Relaxed structures: MoTaS2Se2

In MoTaS2Se2, one S atom in 8 was replaced by Cl, As or I. All runs used one cell of 24 atoms, in which the atoms and the lattice relaxed.

Cl substituting for S in MoTaS2Se2 (P-6m2), 1 in 8, relaxed in PBE+D3(BJ) (VASP):
{"group": "P3m1", "cell": {"a": 6.568, "c": 12.409}, "sites": [["Cl", "1a", 0, 0, 0.3721], ["Mo", "1a", 0, 0, 0.999], ["Mo", "3d", 0, 0.5, 0.9989], ["S", "1a", 0, 0, 0.6208], ["S", "3d", 0.0008, 0.5004, 0.6302], ["S", "3d", 0.0024, 0.5012, 0.3734], ["Se", "1b", "1/3", "2/3", 0.1338], ["Se", "1b", "1/3", "2/3", 0.8643], ["Se", "3d", 0.3329, 0.1665, 0.8641], ["Se", "3d", 0.3338, 0.1669, 0.1336], ["Ta", "1b", "1/3", "2/3", 0.5022], ["Ta", "3d", 0.3493, 0.1746, 0.5024]]}

As substituting for S in MoTaS2Se2 (P-6m2), 1 in 8, relaxed in PBE+D3(BJ) (VASP):
{"group": "P3m1", "cell": {"a": 6.59, "c": 12.28}, "sites": [["As", "1a", 0, 0, 0.3545], ["Mo", "1a", 0, 0, 0.9996], ["Mo", "3d", 0.0003, 0.5002, 0.0003], ["S", "1a", 0, 0, 0.63], ["S", "3d", 0.5005, 0.001, 0.3744], ["S", "3d", 0.5006, 0.0012, 0.6288], ["Se", "1b", "1/3", "2/3", 0.1361], ["Se", "1b", "1/3", "2/3", 0.8644], ["Se", "3d", 0.332, 0.166, 0.1357], ["Se", "3d", 0.3337, 0.1669, 0.8643], ["Ta", "1b", "1/3", "2/3", 0.5014], ["Ta", "3d", 0.3285, 0.1643, 0.5012]]}

I substituting for S in MoTaS2Se2 (P-6m2), 1 in 8, relaxed in PBE+D3(BJ) (VASP):
{"group": "P3m1", "cell": {"a": 6.614, "c": 12.639}, "sites": [["I", "1a", 0, 0, 0.3534], ["Mo", "1a", 0, 0, 0.9959], ["Mo", "3d", 0.0008, 0.5004, 0.9947], ["S", "1a", 0, 0, 0.6211], ["S", "3d", 0.0024, 0.5012, 0.3827], ["S", "3d", 0.0032, 0.5016, 0.6341], ["Se", "1b", "1/3", "2/3", 0.1275], ["Se", "1b", "1/3", "2/3", 0.863], ["Se", "3d", 0.3322, 0.1661, 0.8633], ["Se", "3d", 0.3361, 0.1681, 0.1264], ["Ta", "1b", "1/3", "2/3", 0.5088], ["Ta", "3d", 0.3531, 0.1765, 0.5089]]}
